Tetragonal Ta5Ni4Si4 from first principles

The starting structure is that of Nb5Cu4Si4 (I4/m), with Cu replaced by Ni, and Nb replaced by Ta.

Method
VASP relaxed the atoms and the lattice in PBE, with PBE PAW potentials (Si, Ni_pv, Ta_pv), a 520 eV cutoff, Gaussian smearing of 0.1 eV and 8×8×8 k-points along the computed cell's own vectors. The spins are collinear and spin–orbit coupling is left out, so no moment has an orbital part. An atom's moment is the part within a sphere round it, so the atoms' moments needn't add up to the cell's.

Computing times, on virtual CPUs of a shared server
Method | k-points | Work | Runs | Total CPU time
PBE (VASP) | 8×8×8 | 1 cell of 13 atoms, relaxed | 7 | 7.8 h
A total includes any relaxation, mostly from another method's geometry, and further runs for band edges, spin states, other properties or references, whose cells and meshes can differ.

The PBE formation energy is against the pure elements, each relaxed by the same method, and has no fitted corrections. In a test on known compounds, such values lay typically 0.05 eV per atom from measured enthalpies, and over 0.18 in one case of ten. It doesn't show whether the crystal is stable against other compounds.

Structure
The crystal is tetragonal, I4/m (No. 87), with a = 10.092 Å, c = 3.565 Å. These and the sites are of the conventional cell, and the computed one has 13 atoms.

Element | Site | Position | Spin moment in PBE (μB)
Si | 8h | 0.2408, 0.4434, 0 | 0.00
Ni | 8h | 0.3930, 0.0803, 0 | 0.00
Ta | 2b | 0, 0, 1/2 | 0.00
Ta | 8h | 0.1308, 0.1977, 0 | 0.00

Results
Property | Method and value
Net spin moment of the 13-atom cell | PBE gives 0.00 μB
Formation energy | PBE gives −0.628 eV/atom
Volume | PBE gives 13.96 Å³ per atom

In PBE the state given has no atom with a moment of 0.1 μB or more, and no gap or one of under 0.1 eV. Its spins started with sizes of 1.5 μB on Ni. The crystal was first relaxed from a start with parallel spins, and two other patterns of signs were then tried at that geometry. Both ended with much the same moments as the first. An order that wasn't tried may lie lower. The relaxation kept the symmetry of the atoms and their starting spins. Any distortions of under 0.02 Å were then averaged out.